Cs4CrSe2S2 (C2)

Cs4CrSe2S2 was modelled from Cs4CrTe4 (I-42m) by replacing Te by Se, then replacing 50% of the Se by S in an ordered pattern.

VASP relaxed the cell in HSE06, with PBE PAW potentials (S, Cr_pv, Se, Cs_sv), a 500 eV cutoff, Gaussian smearing of 0.02 eV, 25% exact exchange screened at 0.2 1/Å, and energies, forces and stresses corrected to twice the k-points along each axis by r2SCAN's change. A copy was also relaxed with r2SCAN (VASP) and the machine-learned potential PET-OMat-S.

Computing times, on virtual CPUs of a shared Intel Xeon server
Method | k-points | One run
HSE06 (VASP) | 2×2×2 | 17 min on 16 CPUs
r2SCAN (VASP) | 5×5×5 | 8.3 min on 16 CPUs
PET-OMat-S | n/a | under 1 s on 1 CPU
One run is the wall time to compute the 9-atom cell from scratch, at fixed geometry with those k-points, plus any analysis of its bands, orbitals and charges, which differs between methods. Semilocal runs correct the energies, forces and stresses of HSE06 (VASP) for a coarse k-mesh, and a single run's time leaves them out.

The formation energy's elemental references include the S8 molecule. The HSE06 k-mesh is coarse, which can put its gap about 0.1 eV off. The spins were started parallel, and another order may lie lower.

{"space_group": "C2 (No. 5)", "abc_angstrom": [15.414, 7.166, 7.157], "angles": [90, 115.6, 90], "sites": [["Cr", "2a", 0, 0.9931, 0], ["Se", "4c", 0.0985, 0.1833, 0.28], ["S", "4c", 0.405, 0.322, 0.0845], ["Cs", "4c", 0.3631, 0.1968, 0.5596], ["Cs", "4c", 0.1473, 0.3014, 0.8418]]}

At 0 K, PET-OMat-S finds no imaginary vibration in a supercell of 72 atoms.

Property | Method and value
Band gap (eV) | HSE06 gives 2.12, r2SCAN gives 1.14
Formation energy (eV/atom) | HSE06 gives −1.070, r2SCAN gives −1.207, PET-OMat-S gives −1.003
Spin moment per atom (μB) | HSE06 gives 0.22, r2SCAN gives 0.22
Volume per atom (Å³) | HSE06 gives 39.61, r2SCAN gives 38.97, PET-OMat-S gives 40.35

In HSE06 the conduction edge is mainly Cr d. PBEsol in the program VASP disagrees on the band gap, giving 0.59 eV. PBEsol+DMFT in the program w2dynamics has no result, as its self-consistent loop didn't settle.